Computed properties of NaCuZrSe3 (Cmcm)

NaCuZrSe3 was built from NaCuZrS3 (Cmcm) by replacing S by Se.

How was it computed?
We optimised the atoms and lattice with plane-wave r2SCAN in VASP, keeping the symmetry. We then ran the hybrid HSE06 (VASP) on the result. For comparison we relaxed it with PBEsol (VASP) and the machine-learned potential SevenNet-0.

Computing times, on virtual CPUs of a shared AMD EPYC server
Method | k-points | One run
r2SCAN (VASP) | 9×9×3 | 11 min on 16 CPUs
PBEsol (VASP) | 9×9×3 | 3.2 min on 8 CPUs
HSE06 (VASP) | 5×5×2 | 65 min on 16 CPUs
SevenNet-0 | n/a | under 1 s on 1 CPU
One run is the wall time to compute the 12-atom cell from scratch, at fixed geometry with those k-points, plus any analysis of its bands, orbitals and charges, which differs between methods.

Where are the atoms?
The crystal is orthorhombic, Cmcm (No. 63), with a = 3.845 Å, b = 13.558 Å, c = 10.164 Å. Its sites are Na 4c (0, 0.2451, 3/4); Se 4c (0, 0.0810, 1/4), 8f (0, 0.3668, 0.0596); Cu 4c (0, 0.4710, 1/4); Zr 4a (0, 0, 0). Na has 6 Se at 3.04 to 3.12 Å.

What is known of its stability?
At 0 K, SevenNet-0 finds no imaginary vibration in a supercell of 48 atoms.

What does the calculation predict?
Property | r2SCAN | HSE06 | PBEsol | SevenNet-0
Band gap (eV) | 0.47 | 0.97 | 0.11 | n/a
Formation energy (eV/atom) | −1.251 | n/a | −1.068 | −1.057
Volume per atom (Å³) | 22.07 | n/a | 21.35 | 22.59
Bulk modulus (GPa) | n/a | n/a | n/a | 33

In r2SCAN the gap is nearly direct; the valence edge is mainly Se p and Cu d; the conduction edge is mainly Zr d.

What has been measured?
A sample of this composition has been made, with a cell that fits Pnma (Mansuetto et al., 1993).